Computed properties of B6N3AsP2 (P31m)

B6N3AsP2 was modelled from B2NP (P3m1; itself made from BN by substitution) by replacing 33.3% of the P by As in an ordered pattern.

LDA: plane-wave DFT (VASP), gave the structure
HSE03: hybrid DFT (VASP), at the LDA geometry
PET-OMat-S: machine-learned potential, relaxed for itself

Computing times, on virtual CPUs of a shared server
Method | k-points | One run
LDA (VASP) | 7×8×8 | 2.1 min on 1 CPU
TPSS (VASP) | 7×8×8 | 3.1 min on 2 CPUs
HSE03 (VASP) | 4×4×4 | 2.4 min on 12 CPUs
PET-OMat-S | n/a | under 1 s on 1 CPU
One run is the wall time to compute the 12-atom cell from scratch, at fixed geometry with those k-points, plus any analysis of its bands, orbitals and charges, which differs between methods.

The HSE03 k-mesh misses a band edge, which was reached by a step of 0.08 eV along the LDA bands. The formation energy's elemental references include orthorhombic P. A review of the runs doubts the band gap from HSE03 (VASP), as the step to a band edge, which was taken from another method's bands, may not hold here.

The crystal is trigonal (P31m). Its primitive cell in POSCAR format:
B6N3AsP2
1.0
0 0 4.8795
0 5.009 0
-4.3379 -2.5045 0
B N As P
6 3 1 2
Direct
0.0448 0 0
0.0297 0.3333 0.6667
0.0297 0.6667 0.3333
0.4562 0 0.6549
0.4562 0.3451 0.3451
0.4562 0.6549 0
0.1332 0 0.6642
0.1332 0.3358 0.3358
0.1332 0.6642 0
0.6328 0 0
0.6224 0.3333 0.6667
0.6224 0.6667 0.3333

At 0 K, LDA finds no imaginary vibration at the zone centre.

Property | LDA | HSE03 | PET-OMat-S
Band gap (eV) | 0.24 | 0.61 | n/a
Formation energy (eV/atom) | −0.295 | n/a | −0.131
Volume per atom (Å³) | 8.84 | n/a | 9.14
Bulk modulus (GPa) | n/a | n/a | 200